Relaxed structures: Pt5InP

Biaxial strain was applied to Pt5InP in the (110) plane. Positive strain is tensile. Indices refer to the conventional cell of the ordered crystal (P4/mmm). The atoms and the rest of the lattice relaxed, so that the only stress is the imposed one.

Pt5InP (P4/mmm), -1% biaxial strain in the (110) plane, relaxed in PBE (VASP):
{"group": "Cmmm", "cell": {"a": 5.593, "b": 5.694, "c": 7.006}, "sites": [["In", "2b", 0, 0.5, 0], ["P", "2d", 0, 0, 0.5], ["Pt", "2a", 0, 0, 0], ["Pt", "8m", 0.25, 0.25, 0.2976]]}

Pt5InP (P4/mmm), -0.5% biaxial strain in the (110) plane, relaxed in PBE (VASP):
{"group": "Cmmm", "cell": {"a": 5.622, "b": 5.671, "c": 7.042}, "sites": [["In", "2b", 0, 0.5, 0], ["P", "2d", 0, 0, 0.5], ["Pt", "2a", 0, 0, 0], ["Pt", "8m", 0.25, 0.25, 0.2979]]}

Pt5InP (P4/mmm), +0.5% biaxial strain in the (110) plane, relaxed in PBE (VASP):
{"group": "Cmmm", "cell": {"a": 5.63, "b": 5.678, "c": 7.112}, "sites": [["In", "2b", 0, 0.5, 0], ["P", "2d", 0, 0, 0.5], ["Pt", "2a", 0, 0, 0], ["Pt", "8m", 0.25, 0.25, 0.2985]]}

Pt5InP (P4/mmm), +1% biaxial strain in the (110) plane, relaxed in PBE (VASP):
{"group": "Cmmm", "cell": {"a": 5.611, "b": 5.706, "c": 7.148}, "sites": [["In", "2b", 0, 0.5, 0], ["P", "2d", 0, 0, 0.5], ["Pt", "2a", 0, 0, 0], ["Pt", "8m", 0.25, 0.25, 0.2988]]}

Pt5InP (P4/mmm), +1% biaxial strain in the (110) plane, other dimensions held, relaxed in PBE (VASP):
{"group": "Cmmm", "cell": {"a": 5.65, "b": 5.706, "c": 7.148}, "sites": [["In", "2b", 0, 0.5, 0], ["P", "2d", 0, 0, 0.5], ["Pt", "2a", 0, 0, 0], ["Pt", "8m", 0.25, 0.25, 0.2988]]}
